Relaxed structures: Ti4GaC2S

One point defect at a time was put into Ti4GaC2S: S-on-C antisite; S vacancy; Ti vacancy (site 1 of 2). The perfect cell has 32 atoms. Its lattice was held, and the atoms relaxed.

A neutral S-on-C antisite in Ti4GaC2S (P-6m2), 32-atom cell, relaxed in r2SCAN:
{"group": "P3m1", "cell": {"a": 6.271, "c": 12.271}, "sites": [["C", "1a", 0, 0, 0.7347], ["C", "3d", 0.5001, 0.0002, 0.7341], ["C", "3d", 0.5002, 0.0005, 0.2662], ["Ga", "1c", "2/3", "1/3", 0.9936], ["Ga", "3d", 0.1697, 0.3395, 0.9987], ["S", "1a", 0, 0, 0.2629], ["S", "1b", "1/3", "2/3", 0.5051], ["S", "3d", 0.3344, 0.1672, 0.5013], ["Ti", "1b", "1/3", "2/3", 0.1753], ["Ti", "1b", "1/3", "2/3", 0.8233], ["Ti", "1c", "2/3", "1/3", 0.363], ["Ti", "1c", "2/3", "1/3", 0.6397], ["Ti", "3d", 0.1656, 0.3312, 0.6401], ["Ti", "3d", 0.1775, 0.355, 0.3663], ["Ti", "3d", 0.3329, 0.1664, 0.8245], ["Ti", "3d", 0.3589, 0.1794, 0.1697]]}

A neutral S-on-C antisite in Ti4GaC2S (P-6m2), 32-atom cell, relaxed in PBEsol:
{"group": "P3m1", "cell": {"a": 6.21, "c": 12.201}, "sites": [["C", "1a", 0, 0, 0.7345], ["C", "3d", 0.5, 0.0001, 0.7341], ["C", "3d", 0.5001, 0.0002, 0.2665], ["Ga", "1c", "2/3", "1/3", 0.9934], ["Ga", "3d", 0.169, 0.338, 0.9987], ["S", "1a", 0, 0, 0.2624], ["S", "1b", "1/3", "2/3", 0.505], ["S", "3d", 0.3345, 0.1673, 0.5014], ["Ti", "1b", "1/3", "2/3", 0.1756], ["Ti", "1b", "1/3", "2/3", 0.8232], ["Ti", "1c", "2/3", "1/3", 0.3638], ["Ti", "1c", "2/3", "1/3", 0.6389], ["Ti", "3d", 0.1657, 0.3313, 0.6393], ["Ti", "3d", 0.1763, 0.3527, 0.3671], ["Ti", "3d", 0.3329, 0.1664, 0.824], ["Ti", "3d", 0.3587, 0.1793, 0.17]]}

A neutral S vacancy in Ti4GaC2S (P-6m2), 32-atom cell, relaxed in r2SCAN:
{"group": "P-6m2", "cell": {"a": 6.271, "c": 12.271}, "sites": [["C", "2i", "2/3", "1/3", 0.2682], ["C", "6n", 0.1668, 0.3336, 0.2694], ["Ga", "1c", "1/3", "2/3", 0], ["Ga", "3j", 0.3271, 0.1636, 0], ["S", "3k", 0.5004, 0.0008, 0.5], ["Ti", "2g", 0, 0, 0.1802], ["Ti", "2h", "1/3", "2/3", 0.3609], ["Ti", "6n", 0.0007, 0.5003, 0.1768], ["Ti", "6n", 0.3368, 0.1684, 0.361]]}

A neutral S vacancy in Ti4GaC2S (P-6m2), 32-atom cell, relaxed in PBEsol:
{"group": "P-6m2", "cell": {"a": 6.21, "c": 12.201}, "sites": [["C", "2i", "2/3", "1/3", 0.2684], ["C", "6n", 0.1667, 0.3334, 0.2694], ["Ga", "1c", "1/3", "2/3", 0], ["Ga", "3j", 0.3291, 0.1645, 0], ["S", "3k", 0.5005, 0.001, 0.5], ["Ti", "2g", 0, 0, 0.1802], ["Ti", "2h", "1/3", "2/3", 0.3619], ["Ti", "6n", 0.0007, 0.5003, 0.1773], ["Ti", "6n", 0.3366, 0.1683, 0.3619]]}

A neutral Ti vacancy (site 1 of 2) in Ti4GaC2S (P-6m2), 32-atom cell, relaxed in r2SCAN:
{"group": "P3m1", "cell": {"a": 6.271, "c": 12.271}, "sites": [["C", "1c", "2/3", "1/3", 0.2703], ["C", "1c", "2/3", "1/3", 0.7326], ["C", "3d", 0.1589, 0.3178, 0.2633], ["C", "3d", 0.1662, 0.3324, 0.7326], ["Ga", "1b", "1/3", "2/3", 0.0015], ["Ga", "3d", 0.348, 0.174, 0.9995], ["S", "1a", 0, 0, 0.4989], ["S", "3d", 0.0032, 0.5016, 0.503], ["Ti", "1a", 0, 0, 0.1701], ["Ti", "1a", 0, 0, 0.8244], ["Ti", "1b", "1/3", "2/3", 0.6354], ["Ti", "3d", 0.0006, 0.5003, 0.8227], ["Ti", "3d", 0.0078, 0.5039, 0.1826], ["Ti", "3d", 0.3282, 0.1641, 0.3608], ["Ti", "3d", 0.3377, 0.1688, 0.637]]}

A neutral Ti vacancy (site 1 of 2) in Ti4GaC2S (P-6m2), 32-atom cell, relaxed in PBEsol:
{"group": "P3m1", "cell": {"a": 6.21, "c": 12.201}, "sites": [["C", "1c", "2/3", "1/3", 0.2701], ["C", "1c", "2/3", "1/3", 0.7325], ["C", "3d", 0.16, 0.3201, 0.2645], ["C", "3d", 0.1662, 0.3325, 0.7322], ["Ga", "1b", "1/3", "2/3", 0.0015], ["Ga", "3d", 0.3434, 0.1717, 0.9996], ["S", "1a", 0, 0, 0.499], ["S", "3d", 0.0047, 0.5023, 0.502], ["Ti", "1a", 0, 0, 0.1721], ["Ti", "1a", 0, 0, 0.8235], ["Ti", "1b", "1/3", "2/3", 0.6352], ["Ti", "3d", 0.0007, 0.5003, 0.8223], ["Ti", "3d", 0.0075, 0.5038, 0.1827], ["Ti", "3d", 0.3295, 0.1647, 0.362], ["Ti", "3d", 0.3374, 0.1687, 0.6362]]}
